GePb2 (P-3m1)

This crystal was built from GeSi2 (P-3m1; itself made from Si by substitution) by replacing Si by Pb.

How was it computed?
PBE: plane-wave DFT (VASP), gave the structure
PET-OMat-S: machine-learned potential, relaxed for itself

Computing times, on virtual CPUs of a shared server
Method | k-points | One run
PBE (VASP) | 10×10×4 | 3.1 min on 2 CPUs
r2SCAN (VASP) | 10×10×4 | 8.5 min on 4 CPUs
PET-OMat-S | n/a | under 1 s on 1 CPU
One run is the wall time to compute the 6-atom cell from scratch, at fixed geometry with those k-points, plus any analysis of its bands, orbitals and charges, which differs between methods.

A machine-learned potential finds that this structure, once disturbed, distorts and gains at least 27 meV per atom. The density of states is a broadened average over interpolated bands, and can be 20% or more from the value at the Fermi level itself.

Where are the atoms?
The crystal is trigonal (P-3m1). Its primitive cell in extended XYZ format, in Å:
6
Lattice="4.6639 0 0 -2.3319 4.039 0 0 0 11.7272" pbc="T T T"
Pb 0 2.693 5.198
Pb 2.332 1.346 6.529
Pb 0 0 1.543
Pb 0 0 10.184
Ge 0 2.693 2.433
Ge 2.332 1.346 9.294

What does the calculation predict?
Property | PBE | PET-OMat-S
Formation energy (eV/atom) | 0.267 | 0.280
Volume per atom (Å³) | 36.82 | 36.59
Bulk modulus (GPa) | n/a | 31
Density of states at E_F (states/eV per atom) | 0.24 | n/a

It has no band gap in PBE.

What is known of its stability?
At 0 K, PET-OMat-S finds a vibration that is very soft or unstable. In PBE it is unstable against its elements.